Crystal record: Y4BiSb3 (Cmmm)

Y4BiSb3 was modelled from Y4AsSb3 (Cmmm) by replacing As by Bi.

The geometry is from r2SCAN (VASP, 450 eV cutoff) under symmetry constraints. Values from PBEsol (VASP) and the machine-learned potential MACE-MPA-0 follow a separate relaxation.

Computing times, on virtual CPUs of a shared AMD EPYC server
Method | k-points | One run
r2SCAN (VASP) | 6×6×10 | not given
r2SCAN (GPAW) | 6×6×10 | 7.2 min on 8 CPUs
PBEsol (VASP) | 6×6×10 | not given
SCAN+rVV10 (VASP) | 6×6×10 | not given
HSE06 (VASP) | 6×6×8 | not given
MACE-MPA-0 | n/a | under 1 s on 1 CPU
One run is the wall time to compute the 8-atom cell from scratch, at fixed geometry with those k-points, plus any analysis of its bands, orbitals and charges, which differs between methods. HSE06 (VASP) takes its exact exchange from every second k-point along each axis.

The density of states is a broadened average over interpolated bands, and can be 20% or more from the value at the Fermi level itself. The k-mesh alone can make changes of about 3% in the density of states, so its trend here is hardly resolved.

Method | Formation energy (eV/atom) | Volume per atom (Å³) | Bulk modulus (GPa) | Density of states at E_F (states/eV per atom)
r2SCAN | −1.343 | 30.35 | n/a | 0.11
PBEsol | −1.137 | 29.04 | n/a | 0.15
MACE-MPA-0 | −1.102 | 30.53 | 56 | n/a

It has no band gap in r2SCAN, and the states at the Fermi level are mainly Y d and Sb p. It has none in HSE06 either.

At 0 K, MACE-MPA-0 finds no imaginary vibration in a supercell of 16 atoms.

The crystal is orthorhombic (Cmmm). Its primitive cell in extended XYZ format, in Å:
8
Lattice="4.4131 -6.2398 0 4.4131 6.2398 0 0 0 4.4086" pbc="T T T"
Bi 0 0 2.204
Y 2.235 0 0
Y 6.591 0 0
Y 4.413 -3.1 2.204
Y 4.413 3.1 2.204
Sb 4.413 0 2.204
Sb 2.207 3.12 0
Sb 2.207 -3.12 0